Cubic Y2CoZn from first principles

The starting structure is a calculated one from the Alexandria database (agm002144917).

r2SCAN: meta-GGA DFT (our DFT code), gave the structure
HSE06: hybrid DFT (our DFT code), at the r2SCAN geometry
PBEsol: plane-wave DFT (our DFT code), relaxed for itself
MACE-MPA-0: machine-learned potential, relaxed for itself

Computing times, on virtual CPUs of a shared AMD EPYC server
Method | k-points | One run
r2SCAN (our DFT code) | 10×10×10 | 24 s on 1 CPU
r2SCAN (VASP) | 10×10×10 | not given
PBEsol (our DFT code) | 10×10×10 | 16 s on 1 CPU
SCAN+rVV10 (VASP) | 10×10×10 | not given
r2SCAN+rVV10 (our DFT code) | 10×10×10 | 34 s on 1 CPU
HSE06 (our DFT code) | 10×10×10 | 20 s on 8 CPUs
MACE-MPA-0 | n/a | under 1 s on 1 CPU
One run is the wall time to compute the 4-atom cell from scratch, at fixed geometry with those k-points, plus any analysis of its bands, orbitals and charges, which differs between methods.

The properties listed below are for a state with no moment on Co. The Fermi velocity is from interpolated bands, which at times puts it 10 to 20% too low. HSE06 tends to make a metal's bands too wide and its moments too large, so a GGA is often nearer to measurement. The density of states is a broadened average over interpolated bands, and can be 20% or more from the value at the Fermi level itself.

The crystal is cubic (Fm-3m). Its primitive cell in extended XYZ format, in Å:
4
Lattice="0 3.4375 3.4375 3.4375 0 3.4375 3.4375 3.4375 0" pbc="T T T"
Co 0 0 0
Zn 3.438 3.438 3.438
Y 1.719 1.719 1.719
Y 5.156 5.156 5.156

At 0 K, PBEsol finds no imaginary vibration at the zone centre.

Property | r2SCAN | HSE06 | PBEsol | MACE-MPA-0
Formation energy (eV/atom) | −0.160 | n/a | −0.209 | −0.232
Volume per atom (Å³) | 20.31 | n/a | 19.62 | 20.69
Bulk modulus (GPa) | n/a | n/a | 84 | 74
Density of states at E_F (states/eV per atom) | 0.67 | 0.55 | 0.71 | n/a
Shear modulus (GPa) | n/a | n/a | 35 | 33
Debye temperature from elasticity (K) | n/a | n/a | 288 | 281
Highest phonon at Γ (cm⁻¹) | n/a | n/a | 178 | 145
Mean Fermi velocity (10⁵ m/s) | 4.6 | 5.5 | 4.3 | n/a

It has no band gap in r2SCAN, and the states at the Fermi level are mainly Y d and Co d. It has none in HSE06 either.